Computed properties of B3N2Sb (P-6m2)

B3N2Sb was derived from B3N2P (P-6m2; itself made from BN by substitution) by replacing P by Sb.

Method
Structure relaxed by rev-vdW-DF2 in the program VASP.

Computing times, on virtual CPUs of a shared server
Method | k-points | One run
rev-vdW-DF2 (VASP) | 13×13×2 | 3.5 min on 1 CPU
r2SCAN+rVV10 (VASP) | 13×13×2 | 20 min on 2 CPUs
One run is the wall time to compute the 12-atom cell from scratch, at fixed geometry with those k-points, plus any analysis of its bands, orbitals and charges, which differs between methods.

An atom moved by 1.4 Å as the cell relaxed, so its bonds may not be those that it was built with. A machine-learned potential finds that this structure, once disturbed, distorts and gains at least 793 meV per atom. The density of states is a broadened average over interpolated bands, and can be 20% or more from the value at the Fermi level itself. The orbitals' densities at the program's own Fermi level add up to more than the rev-vdW-DF2 density of states. Two such values in three are over 10% too low, and some by half.

Structure
data_B3N2Sb
_symmetry_space_group_name_H-M 'P-6m2'
_symmetry_Int_Tables_number 187
_cell_length_a 2.655
_cell_length_b 2.655
_cell_length_c 24.489
_cell_angle_alpha 90
_cell_angle_beta 90
_cell_angle_gamma 120
loop_
_atom_site_label
_atom_site_fract_x
_atom_site_fract_y
_atom_site_fract_z
B1 0.6667 0.3333 0.1296
B2 0.6667 0.3333 0.3652
B3 0.6667 0.3333 0
B4 0.6667 0.3333 0.5
N1 0.3333 0.6667 0.3654
N2 0.3333 0.6667 0
N3 0 0 0.5
Sb1 0 0 0.2191

Properties
Property | rev-vdW-DF2
Formation energy (eV/atom) | 0.165
Volume per atom (Å³) | 12.46
Density of states within 0.4 eV of E_F (states/eV per atom) | 0.16

It has no band gap in rev-vdW-DF2, and the states at the Fermi level are mainly Sb p and B p.

Stability
In rev-vdW-DF2 it is unstable against its elements.